Hexagonal BaIn5 from first principles

This crystal was built from BaGa5 (P6/mmm) by replacing Ga by In.

The geometry is from PBEsol (our DFT code, 420 eV cutoff) under symmetry constraints. Values from the hybrid HSE06 (our DFT code) follow a separate relaxation.

Computing times, on virtual CPUs of a shared AMD EPYC server
Method | k-points | One run
PBEsol (our DFT code) | 9×9×5 | 21 s on 1 CPU
r2SCAN (our DFT code) | 9×9×5 | 37 s on 1 CPU
OFR2 (VASP) | 9×9×5 | not given
HSE06 (our DFT code) | 7×7×4 | 39 s on 4 CPUs
One run is the wall time to compute the 6-atom cell from scratch, at fixed geometry with those k-points, plus any analysis of its bands, orbitals and charges, which differs between methods.

PBEsol: This metal's shear constants change too much with the k-mesh or smearing to give. The plasma energy is the unscreened one, from the bands' slopes on the Fermi surface, which was sampled on a fine grid of its own, and not on the k-mesh. It is not the plasmon's energy, which is shifted by transitions between bands. Among metals that have been measured, Drude fits to optical data mostly come within 10% of such values for simple and noble metals. They are up to about 40% lower for transition metals and their compounds, and lower still for strongly correlated ones. The mean over directions is a root mean square, and can be far from the value in any one direction: here the values in the basal plane and along c differ by a factor of up to 1.7. The resistivity is only the part that phonons cause in a perfect, ordered crystal, by the Boltzmann equation with harmonic phonons and no thermal expansion. In tests, half of 74 compounds measured 1.1 to 2 times r2SCAN's value, or 1.2 to 2.1 times PBEsol's, in part from their defects. A quarter measured more, carbides often several times as much, and a few about a third less than was computed. The mean over directions is the inverse of the mean conductivity, and is near a polycrystal's value. HSE06 tends to make a metal's bands too wide and its moments too large, so a GGA is often nearer to measurement.

data_BaIn5
_symmetry_space_group_name_H-M 'P6/mmm'
_symmetry_Int_Tables_number 191
_cell_length_a 5.157
_cell_length_b 5.157
_cell_length_c 7.342
_cell_angle_alpha 90
_cell_angle_beta 90
_cell_angle_gamma 120
loop_
_atom_site_label
_atom_site_fract_x
_atom_site_fract_y
_atom_site_fract_z
In1 0 0 0.5
In2 0.3333 0.6667 0.2854
Ba1 0 0 0

At 0 K, PBEsol finds no imaginary vibration in a supercell of 108 atoms.

Method | Formation energy (eV/atom) | Volume per atom (Å³) | Resistivity from phonons at 300 K (mean over directions), in μΩ cm | Drude plasma energy (mean over directions), in eV
PBEsol | −0.295 | 28.18 | 37.1 | 5.32
HSE06 | −0.309 | 29.67 | n/a | n/a

It has no band gap in PBEsol, and the states at the Fermi level are mainly In p. It has none in HSE06 either.